Cubic HfFeIrAg from first principles

This crystal was built from TiFeIrZn (F-43m) by replacing Ti by Hf, then replacing Zn by Ag.

Method
Structure relaxed by r2SCAN in our DFT code. Also run on that structure: PBEsol+SOC (VASP). Relaxed separately: the hybrid HSE06 (our DFT code) and PBEsol (our DFT code).

Computing times, on virtual CPUs of a shared AMD EPYC server
Method | k-points | One run
r2SCAN (our DFT code) | 10×10×10 | 53 s on 1 CPU
PBEsol (our DFT code) | 10×10×10 | 37 s on 1 CPU
PBEsol+SOC (VASP) | 10×10×10 | not given
TM (VASP) | 10×10×10 | not given
r2SCAN+rVV10 (our DFT code) | 10×10×10 | 37 s on 1 CPU
HISS (our DFT code) | 8×8×8 | 54 s on 8 CPUs
HSE06 (our DFT code) | 8×8×8 | 51 s on 8 CPUs
PBEsol+DMFT (w2dynamics) | 16×16×16 | not given
One run is the wall time to compute the 4-atom cell from scratch, at fixed geometry with those k-points, plus any analysis of its bands, orbitals and charges, which differs between methods. DMFT's k-points and times are for primitive cells, which can have fewer atoms, and one run covers its bands and all the iterations of its loop.

A machine-learned potential finds that this structure, once disturbed, distorts and gains at least 80 meV per atom. r2SCAN tends to overstate a metal's moments. The Fermi velocity is from interpolated bands, which at times puts it 10 to 20% too low. HSE06 tends to make a metal's bands too wide and its moments too large, so a GGA is often nearer to measurement. The density of states is a broadened average over interpolated bands, and can be 20% or more from the value at the Fermi level itself. Bulk HfFeIrAg was computed with parallel spins. At its relaxed geometry under PBEsol, the lower of two antiparallel starts ends about 30 meV per magnetic atom higher, and no other order was tried. That test may not hold for r2SCAN, which finds much larger moments. A review of the runs doubts the highest phonon at Γ from r2SCAN (our DFT code) and HSE06 (our DFT code), as the run may have ended in a false, metastable or unconverged electronic or spin state.

Structure
Cubic, F-43m (No. 216), with a = 6.358 Å
Hf 4a (0, 0, 0)
Fe 4c (1/4, 1/4, 1/4)
Ag 4b (0, 0, 1/2)
Ir 4d (1/4, 1/4, 3/4)

Properties
Property | r2SCAN | HSE06 | PBEsol | PBEsol+SOC
Formation energy (eV/atom) | −0.052 | −0.043 | −0.054 | n/a
Spin moment per atom (μB) | 0.59 | 0.65 | 0.50 | 0.54
Volume per atom (Å³) | 16.07 | 16.33 | 15.49 | n/a
Density of states at E_F (states/eV per atom) | 1.07 | 0.80 | 1.22 | 1.23
Highest phonon at Γ (cm⁻¹) | 184 | 276 | 177 | n/a
Mean Fermi velocity (10⁵ m/s) | 2.5 | n/a | 1.9 | n/a

It has no band gap in r2SCAN. It has none in HISS or HSE06 either. Dynamical mean-field theory (PBEsol+DMFT in w2dynamics; U = 6.6 eV and J = 0.82 eV on Fe d) describes the paramagnet at 600 K. Such results depend on U and J. The paramagnet is a metal whose carriers scatter strongly off the large moments of Fe, so no mass enhancement is given. It has unscreened d moments of up to 2.0 μB.

Stability
At 0 K, r2SCAN finds it unstable, with imaginary vibration at the zone centre (down to 117i cm⁻¹).